Relaxed structures: LaCuOS

One point defect at a time was put into strained LaCuOS: La vacancy; H interstitial. The perfect cell has 32 atoms. Its lattice was held, and the atoms relaxed.

LaCuOS (P4/nmm), under +1% of biaxial strain in the (001) plane, relaxed in PBEsol (VASP):
{"group": "P4/nmm", "origin": 2, "cell": {"a": 3.975, "c": 8.288}, "sites": [["Cu", "2b", 0.25, 0.75, 0.5], ["La", "2c", 0.25, 0.25, 0.1505], ["O", "2a", 0.25, 0.75, 0], ["S", "2c", 0.25, 0.25, 0.6593]]}

A neutral La vacancy in LaCuOS (P4/nmm), under +1% of biaxial strain in the (001) plane, 32-atom cell, spin-polarized, relaxed in PBEsol (VASP):
{"group": "I4mm", "cell": {"a": 7.951, "c": 16.577}, "sites": [["Cu", "8d", 0, 0.2456, 0.5022], ["Cu", "8d", 0, 0.2469, 0.9993], ["La", "2a", 0, 0, 0.1725], ["La", "4b", 0, 0.5, 0.1774], ["La", "8c", 0.2471, 0.2471, 0.8194], ["O", "8d", 0, 0.2443, 0.2457], ["O", "8d", 0, 0.2721, 0.7583], ["S", "2a", 0, 0, 0.4246], ["S", "2a", 0, 0, 0.922], ["S", "4b", 0, 0.5, 0.4284], ["S", "8c", 0.2483, 0.2483, 0.0738]]}

A neutral H interstitial in LaCuOS (P4/nmm), under +1% of biaxial strain in the (001) plane, 32-atom cell, relaxed in PBEsol (VASP):
33
Lattice="0 -7.9507 0 7.9507 0 0 -3.9753 -3.9753 8.2885" pbc="T T T"
O 7.933 -7.933 0
O 5.879 -5.879 0
H 5.117 -5.117 0
O 4.135 -4.135 0
O 2.048 -2.048 0
O 0.029 -3.995 0.071
O 6.005 -2.005 0.08
La 2.015 -7.979 1.229
La 2.081 -4.049 1.241
La 5.946 -7.947 1.271
La 6.139 -3.825 1.512
S 0.043 -5.988 2.799
S 4.013 -5.984 2.819
S 3.997 -1.993 2.8
S 0.045 -1.983 2.916
Cu 5.901 -9.876 4.144
Cu 0.019 -7.91 4.132
Cu 3.969 -7.945 4.144
Cu 2.041 -6.016 4.144
Cu 0.112 -4.087 4.144
Cu 2.068 -2.031 4.119
Cu -1.944 -6.043 4.169
Cu 3.935 -3.995 4.156
S -1.993 -4.021 5.373
S -1.983 -7.972 5.489
S 2.009 -7.988 5.47
S 2.013 -4.018 5.489
La -0.151 -10.114 6.776
La 3.971 -9.921 7.018
La 0.073 -6.057 7.048
La 4.004 -5.99 7.059
O -1.97 -9.98 8.209
O 0.019 -4.005 8.218
